Relaxed structures: Cd2Hg3ZnTe6

Films of Cd2Hg3ZnTe6 with (010) faces were cut to different thicknesses. Each has the bulk's composition, and bare surfaces. Indices refer to the conventional cell of the ordered crystal (Cm). On the hexagonal axes of the simpler crystal in which Zn and Hg aren't told apart, (010) is of the type {10-10}. The in-plane lattice was held at the bulk's, and all atoms relaxed.

The (010) surface of Cd2Hg3ZnTe6 (Cm), 6.7 Å film, relaxed in LDA (VASP):
12
Lattice="7.3926 0.0002 0 -0.0031 7.7734 0 0 0 17.503" pbc="T T F"
Te 2.766 0.176 6.281
Te 6.439 4.969 6.473
Hg 0.202 7.375 7.039
Cd 3.843 5.572 7.057
Hg 3.569 1.155 8.751
Te 6.396 1.455 8.751
Te 2.496 3.845 8.751
Zn 7.224 4.004 8.751
Cd 3.843 5.572 10.446
Hg 0.202 7.375 10.464
Te 6.439 4.969 11.03
Te 2.766 0.176 11.221

The (010) surface of Cd2Hg3ZnTe6 (Cm), 13.5 Å film, relaxed in LDA (VASP):
24
Lattice="7.3926 0.0002 0 -0.0031 7.7734 0 0 0 24.2388" pbc="T T F"
Te 2.793 0.131 6.211
Te 6.481 5.018 6.51
Cd 3.9 5.605 7.146
Hg 0.268 7.402 7.12
Hg 3.661 1.257 8.576
Zn 7.31 3.946 8.705
Te 6.452 1.453 8.806
Te 2.55 3.852 8.773
Te 6.43 5.098 10.879
Te 2.753 7.772 10.929
Cd 3.633 5.133 11.002
Hg 7.343 7.746 11.03
Cd 3.635 1.247 13.237
Hg 7.345 3.86 13.208
Te 2.755 3.885 13.31
Te 6.432 1.212 13.36
Te 6.451 5.34 15.432
Zn 7.311 0.059 15.534
Te 2.549 7.739 15.466
Hg 3.66 5.143 15.663
Cd 3.901 1.719 17.093
Hg 0.27 3.516 17.119
Te 6.483 1.132 17.729
Te 2.791 4.018 18.028

The (010) surface of Cd2Hg3ZnTe6 (Cm), 20.2 Å film, relaxed in LDA (VASP):
36
Lattice="7.3926 0.0002 0 -0.0031 7.7734 0 0 0 30.9746" pbc="T T F"
Te 2.804 0.153 6.212
Te 6.497 5.026 6.52
Cd 3.912 5.623 7.127
Hg 0.284 7.41 7.125
Hg 3.676 1.26 8.587
Te 2.559 3.857 8.732
Zn 7.319 3.952 8.72
Te 6.466 1.459 8.816
Te 2.773 0.008 10.941
Cd 3.648 5.145 10.948
Te 6.445 5.101 10.898
Hg 7.36 7.747 11.035
Te 2.766 3.873 13.238
Hg 7.361 3.864 13.239
Cd 3.675 1.253 13.253
Te 6.461 1.21 13.375
Te 2.584 0.008 15.487
Hg 3.692 5.23 15.487
Te 6.481 5.291 15.487
Zn 7.362 7.745 15.487
Te 6.461 1.21 17.599
Cd 3.675 1.253 17.722
Te 2.766 3.873 17.737
Hg 7.361 3.864 17.735
Hg 7.36 7.747 19.94
Te 2.773 0.008 20.033
Cd 3.648 5.145 20.027
Te 6.445 5.101 20.076
Te 6.466 1.459 22.159
Te 2.559 3.857 22.242
Zn 7.319 3.952 22.255
Hg 3.676 1.26 22.388
Cd 3.912 5.623 23.848
Hg 0.284 7.41 23.849
Te 6.497 5.026 24.454
Te 2.804 0.153 24.763
